Computed properties of K4ZrCO6 (Imm2)

K4ZrCO6 was modelled from K4TiCO6 (C2; itself made from Li2CO3 by substitution) by replacing Ti by Zr.

How was it computed?
The geometry is from PBEsol (420 eV cutoff) under symmetry constraints. Single-point runs followed with the hybrid B3LYP. Values from the machine-learned potential CHGNet 0.3.0 follow a separate relaxation.

Computing times, on virtual CPUs of a shared Intel Xeon (Granite Rapids) server
Method | k-points | One run
PBEsol | 5×5×5 | 90 s on 1 CPU
r2SCAN | 5×5×5 | 83 s on 1 CPU
B3LYP | 3×3×3 | 4.8 min on 1 CPU
CHGNet 0.3.0 | n/a | under 1 s on 1 CPU
One run is the wall time to compute the 12-atom cell from scratch, at fixed geometry with those k-points, plus any analysis of its bands, orbitals and charges, which differs between methods.

The formation energy's elemental references include diamond-cubic C.

Where are the atoms?
The crystal is orthorhombic (Imm2). Its primitive cell in extended XYZ format, in Å:
12
Lattice="6.1281 -3.0419 -0.0352 6.1281 3.0419 -0.0352 -3.7048 0 5.664" pbc="T T T"
C 4.276 2.751 2.797
O 6.128 -0.967 -0.035
O 4.276 1.458 2.797
O 1.433 -0.812 0.937
O 7.119 -0.812 4.656
O 3.667 -2.667 3.728
O 4.885 -2.667 1.866
K 6.593 0.135 2.263
K 1.958 0.135 3.33
K 3.836 0.135 0.46
K 4.716 0.135 5.134
Zr 6.128 -2.909 -0.035

K has 4 O at 2.59 to 2.72 Å; Zr has 5 O at 1.94 to 2.28 Å; C has 3 O at 1.29 to 1.30 Å.

What does the calculation predict?
Property | Method and value
Band gap (eV) | PBEsol gives 3.34, B3LYP gives 5.12
Formation energy (eV/atom) | PBEsol gives −2.043
Volume per atom (Å³) | PBEsol gives 17.53, CHGNet 0.3.0 gives 18.56
Bulk modulus (GPa) | CHGNet 0.3.0 gives 33
Harmonic-mean electron mass (m_e) | PBEsol gives 0.576

In PBEsol the gap is indirect; the valence edge is mainly O p; the conduction edge is mainly K s.

What is known of its stability?
At 0 K, CHGNet 0.3.0 finds no imaginary vibration at the zone centre.